Relaxed structures: AsS2

In AsS2, every As atom was replaced by P, Sb or Bi. Each began in the structure of AsS2, and the atoms and the lattice relaxed within its symmetry.

PS2 (C2/m), unstable to distortion according to a learned potential, relaxed in HSE06+D3 (VASP):
{"group": "C2/m", "cell": {"a": 12.203, "b": 3.516, "c": 6.623, "beta": 115.42}, "sites": [["P", "4i", 0.1689, 0, 0.7746], ["S", "4i", 0.0158, 0.5, 0.6648], ["S", "4i", 0.1717, 0, 0.0908]]}

PS2 (C2/m), unstable to distortion according to a learned potential, relaxed in rev-vdW-DF2 (VASP):
{"group": "C2/m", "cell": {"a": 11.728, "b": 3.556, "c": 6.609, "beta": 113.54}, "sites": [["P", "4i", 0.1701, 0, 0.7747], ["S", "4i", 0.0084, 0.5, 0.663], ["S", "4i", 0.1646, 0, 0.0912]]}

PS2 (C2/m), unstable to distortion according to a learned potential, relaxed in r2SCAN+D3(BJ) (VASP):
{"group": "C2/m", "cell": {"a": 11.86, "b": 3.54, "c": 6.608, "beta": 113.97}, "sites": [["P", "4i", 0.1697, 0, 0.7765], ["S", "4i", 0.0113, 0.5, 0.6628], ["S", "4i", 0.1664, 0, 0.0899]]}

SbS2 (C2/m), relaxed in HSE06+D3 (VASP):
{"group": "C2/m", "cell": {"a": 12.325, "b": 3.89, "c": 7.017, "beta": 111.75}, "sites": [["S", "4i", 0.0113, 0.5, 0.6531], ["S", "4i", 0.1587, 0, 0.0834], ["Sb", "4i", 0.1802, 0, 0.7533]]}

SbS2 (C2/m), relaxed in rev-vdW-DF2 (VASP):
{"group": "C2/m", "cell": {"a": 11.952, "b": 3.909, "c": 6.812, "beta": 108.75}, "sites": [["S", "4i", 0.009, 0.5, 0.6584], ["S", "4i", 0.1531, 0, 0.0896], ["Sb", "4i", 0.1839, 0, 0.7465]]}

SbS2 (C2/m), relaxed in r2SCAN+D3(BJ) (VASP):
{"group": "C2/m", "cell": {"a": 12.063, "b": 3.879, "c": 6.777, "beta": 108.86}, "sites": [["S", "4i", 0.0136, 0.5, 0.6589], ["S", "4i", 0.155, 0, 0.0865], ["Sb", "4i", 0.1852, 0, 0.7462]]}

BiS2 (C2/m), relaxed in HSE06+D3 (VASP):
{"group": "C2/m", "cell": {"a": 12.129, "b": 4.07, "c": 7.296, "beta": 113.27}, "sites": [["Bi", "4i", 0.1679, 0, 0.7589], ["S", "4i", 0.0118, 0.5, 0.3662], ["S", "4i", 0.1634, 0, 0.1045]]}

BiS2 (C2/m), relaxed in rev-vdW-DF2 (VASP):
{"group": "C2/m", "cell": {"a": 11.631, "b": 4.085, "c": 7.209, "beta": 111.44}, "sites": [["Bi", "4i", 0.1673, 0, 0.7543], ["S", "4i", 0.0219, 0.5, 0.3691], ["S", "4i", 0.159, 0, 0.1109]]}

BiS2 (C2/m), relaxed in r2SCAN+D3(BJ) (VASP):
{"group": "C2/m", "cell": {"a": 11.731, "b": 4.078, "c": 7.191, "beta": 111.55}, "sites": [["Bi", "4i", 0.1693, 0, 0.7555], ["S", "4i", 0.016, 0.5, 0.3659], ["S", "4i", 0.1596, 0, 0.1065]]}

PS2 (C2/m), held on the lattice of AsS2, relaxed in HSE06+D3 (VASP):
{"group": "C2/m", "cell": {"a": 12.302, "b": 3.673, "c": 6.82, "beta": 114.15}, "sites": [["P", "4i", 0.1746, 0, 0.7819], ["S", "4i", 0.0216, 0.5, 0.6623], ["S", "4i", 0.1689, 0, 0.0815]]}

PS2 (C2/m), held on the lattice of AsS2, relaxed in rev-vdW-DF2 (VASP):
{"group": "C2/m", "cell": {"a": 11.775, "b": 3.709, "c": 6.787, "beta": 112.4}, "sites": [["P", "4i", 0.1754, 0, 0.7816], ["S", "4i", 0.0138, 0.5, 0.6613], ["S", "4i", 0.1621, 0, 0.0829]]}

PS2 (C2/m), held on the lattice of AsS2, relaxed in r2SCAN+D3(BJ) (VASP):
{"group": "C2/m", "cell": {"a": 11.929, "b": 3.682, "c": 6.753, "beta": 112.41}, "sites": [["P", "4i", 0.1753, 0, 0.7828], ["S", "4i", 0.017, 0.5, 0.6614], ["S", "4i", 0.1637, 0, 0.0822]]}
